RbNiGe3O8 (C2)

The starting structure is that of KAlSi3O8 (C2), with Al replaced by Ni, Si replaced by Ge, and K replaced by Rb.

Method
VASP relaxed the atoms and the lattice in PBE+U, with PBE PAW potentials (O, Ni_pv, Ge_d, Rb_sv), a 520 eV cutoff, Gaussian smearing of 0.05 eV, U = 6.2 eV on Ni d and 3×3×4 k-points along the computed cell's own vectors. r2SCAN was run once at that geometry, with no U, from the same starting spins. The spins are collinear and spin–orbit coupling is left out, so no moment has an orbital part. An atom's moment is the part within a sphere round it, so the atoms' moments needn't add up to the cell's. In a test, such moments on V to Ni lay typically 0.2 to 0.4 μB from measured ordered moments. In a test, a search of spin orders like the one below ended with antiparallel spins for three in four known antiferromagnets, and with parallel ones for seven in eight ferromagnets.

Computing times, on virtual CPUs of a shared Intel Xeon server
Method | k-points | Work | Runs | Total CPU time
PBE+U (VASP) | 3×3×4 | 1 cell of 26 atoms, relaxed | 16 | 15 h
r2SCAN (VASP) | 3×3×4 | 1 cell of 26 atoms, fixed geometry | 1 | 2.5 h
A total includes any relaxation, mostly from another method's geometry, and further runs for band edges, spin states, other properties or references, whose cells and meshes can differ.

The PBE+U formation energy is against the pure elements, each relaxed by the same method but with no U on Ni. It includes the fitted corrections of Wang et al. (2021) that the Materials Project uses: −0.687 eV for each O and −2.541 eV for each Ni. In a test on known compounds, such values lay typically 0.05 eV per atom from measured enthalpies, and over 0.18 in one case of ten. It doesn't show whether the crystal is stable against other compounds.

Results
Net spin moment of the 26-atom cell: PBE+U gives 0.00 μB, r2SCAN gives 0.00 μB
Formation energy: PBE+U gives −1.874 eV/atom
Volume: PBE+U gives 17.03 Å³ per atom

In PBE+U the state given has antiparallel spins that cancel, and a gap at the computed k-points. Its spins started with sizes of 3 μB on Ni. The crystal was first relaxed from a start with parallel spins, and one other pattern of signs was then tried at that geometry. That lay 3 meV per atom of Ni below the first state, so it was relaxed in its turn and is the one given. The first had parallel spins, with a net moment of 6.00 μB for this cell. So small a difference leaves the true order open. The relaxation kept the symmetry of the atoms and their starting spins. Any distortions of under 0.02 Å were then averaged out.

Structure
The crystal is monoclinic (C2). Its 26-atom cell in POSCAR format:
RbNiGe3O8
1.0
4.6595 -6.9879 0.0052
4.6595 6.9879 0.0052
-3.367 0 6.7938
O Ni Ge Rb
16 2 6 2
Direct
0.1496 0.8504 0
0.8516 0.1484 0
0.3534 0.3627 0.7322
0.6373 0.6466 0.2678
0.2703 0.6432 0.7228
0.6561 0.2903 0.7319
0.7097 0.3439 0.2681
0.3568 0.7297 0.2772
0.9604 0.7311 0.6072
0.7218 0.965 0.6011
0.035 0.2782 0.3989
0.2689 0.0396 0.3928
0.3594 0.022 0.8073
0.0295 0.3443 0.8055
0.6557 0.9705 0.1945
0.978 0.6406 0.1927
0.398 0.1614 0.657
0.8386 0.602 0.343
0.1601 0.3973 0.6571
0.6027 0.8399 0.3429
0.1847 0.8057 0.7749
0.8012 0.1913 0.7792
0.8087 0.1988 0.2208
0.1943 0.8153 0.2251
0.7129 0.6947 0.8549
0.3053 0.2871 0.1451

Spin moments in μB, in the same order of atoms:
PBE+U: 0.00 0.00 0.13 −0.13 0.01 0.14 −0.14 −0.01 −0.17 0.00 0.00 0.17 0.17 0.01 −0.01 −0.17 2.13 −2.13 0.01 −0.01 0.00 0.01 −0.01 0.00 0.00 0.00
r2SCAN: 0.00 0.00 0.17 −0.17 0.01 0.17 −0.17 −0.01 −0.20 0.00 0.00 0.20 0.19 0.01 −0.01 −0.19 1.99 −1.99 0.01 −0.01 0.00 0.01 −0.01 0.00 0.00 0.00